Monoclinic Ti2AsPSe8 from first principles

Ti2AsPSe8 was built from TiAsS4 (P2/m) by replacing S by Se, then replacing 50% of the As by P in an ordered pattern.

How was it computed?
VASP relaxed the cell in r2SCAN+D3(BJ), with PBE PAW potentials (P, Ti_sv, As, Se), a 450 eV cutoff, Gaussian smearing of 0.1 eV. That geometry also served for the hybrid HSE06+D3(BJ) (VASP) and HLE17 (VASP). A copy was also relaxed with rev-vdW-DF2 (Quantum ESPRESSO).

Computing times, on virtual CPUs of a shared Intel Xeon server
Method | k-points | One run
r2SCAN+D3(BJ) (VASP) | 6×6×6 | not given
r2SCAN+D3(BJ) (GPAW) | 6×6×6 | 10 min on 8 CPUs
rev-vdW-DF2 (Quantum ESPRESSO) | 6×6×6 | not given
HLE17 (VASP) | 6×6×6 | not given
HSE06+D3(BJ) (VASP) | 6×6×6 | not given
One run is the wall time to compute the 12-atom cell from scratch, at fixed geometry with those k-points, plus any analysis of its bands, orbitals and charges, which differs between methods. HSE06+D3(BJ) (VASP) takes its exact exchange from every second k-point along each axis.

The formation energy's elemental references include orthorhombic P. HSE06+D3(BJ) tends to make a metal's bands too wide and its moments too large, so a GGA is often nearer to measurement. HLE17 is the meta-GGA TPSS with its exchange raised by a quarter and its correlation halved, for band gaps. The density of states is a broadened average over interpolated bands, and can be 20% or more from the value at the Fermi level itself.

What does the calculation predict?
Formation energy (eV/atom): r2SCAN+D3(BJ) gives −0.622, rev-vdW-DF2 gives −0.551
Volume per atom (Å³): r2SCAN+D3(BJ) gives 22.33, rev-vdW-DF2 gives 22.38
Density of states within 0.4 eV of E_F (states/eV per atom): r2SCAN+D3(BJ) gives 0.36, HSE06+D3(BJ) gives 0.27, rev-vdW-DF2 gives 0.43, HLE17 gives 0.41

It has no band gap in r2SCAN+D3(BJ), and the states at the Fermi level are mainly Se p and Ti d. It has none in HSE06+D3(BJ) either.

Where are the atoms?
The crystal is monoclinic, C2/m (No. 12), with a = 12.058 Å, b = 6.949 Å, c = 8.711 Å, β = 132.8°. Its sites are Se 8j (0.2932, 0.239, 0.331), 4i (0.0435, 0, 0.837), 4i (0.4602, 0, 0.176); Ti 4e (1/4, 1/4, 0); P 2d (0, 1/2, 1/2); As 2c (0, 0, 1/2).